Trigonal Zn3V2O8 from first principles

This crystal was modelled from Mg3V2O8 (R-3m) by replacing Mg by Zn.

How was it computed?
Structure relaxed by HSE06 in our DFT code. Also run on that structure: RPA@r2SCAN (VASP). Relaxed separately: r2SCAN (our DFT code).

Computing times, on virtual CPUs of a shared AMD EPYC server
Method | k-points | One run
HSE06 (our DFT code) | 4×4×4 | 46 s on 2 CPUs
r2SCAN (our DFT code) | 6×6×6 | 33 s on 1 CPU
r2SCAN+D3(BJ)-ATM (our DFT code) | 6×6×6 | 23 s on 1 CPU
HISS (our DFT code) | 3×3×3 | 41 s on 1 CPU
RPA@r2SCAN (VASP) | n/a | not given
PBEsol+DMFT (w2dynamics) | 8×8×8 | not given
One run is the wall time to compute the 13-atom cell from scratch, at fixed geometry with those k-points, plus any analysis of its bands, orbitals and charges, which differs between methods. Semilocal runs correct the energies, forces and stresses of HSE06 (our DFT code) and HISS (our DFT code) for a coarse k-mesh, and a single run's time leaves them out. The RPA's time for a cell covers about twenty starts of its program, on the primitive cell and several k-meshes, which count as one run. DMFT's k-points and times are for primitive cells, which can have fewer atoms, and one run covers its bands and all the iterations of its loop.

The RPA's numerical error is about 5 meV per atom in a crystal with a clear gap and 15 in one without, or at times three times that, so it doesn't resolve smaller differences.

Where are the atoms?
{"space_group": "R-3m (No. 166, hexagonal axes)", "abc_angstrom": [6.017, 6.017, 13.864], "angles": [90, 90, 120], "sites": [["O", "6c", 0, 0, 0.2435], ["O", "18h", 0.1818, 0.3636, 0.0829], ["Zn", "9d", 0, 0.5, 0.5], ["V", "6c", 0, 0, 0.3752]]}

V has 4 O at 1.68 to 1.83 Å; Zn has 6 O at 2.04 to 2.16 Å.

What does the calculation predict?
Property | HSE06 | r2SCAN | RPA@r2SCAN
Band gap (eV) | 4.53 | 3.06 | n/a
Formation energy (eV/atom) | −2.002 | −2.128 | −2.041
Volume per atom (Å³) | 11.15 | 11.03 | n/a
Bulk modulus (GPa) | 131 | 138 | n/a
Harmonic-mean electron mass (m_e) | n/a | 3.621 | n/a
Harmonic-mean hole mass (m_e) | n/a | 1.37 | n/a

In HSE06 the gap is indirect. Dynamical mean-field theory (PBEsol+DMFT in w2dynamics; U = 5.8 eV and J = 0.64 eV on V d; a static U of 8 eV on O p) describes the paramagnet at 600 K. Such results depend on U and J, and a gap is typically 0.6 eV off. The paramagnet is an insulator, whose states are 2% V d just below the gap and 73% just above. It has a gap of about 3.2 eV and no large unscreened d moment.

What has been measured?
A sample of this composition has been made, with a cell that fits Cmce (Gopal et al., 1971).

What is known of its stability?
At 0 K, PBEsol in our DFT code finds no imaginary vibration at the zone centre.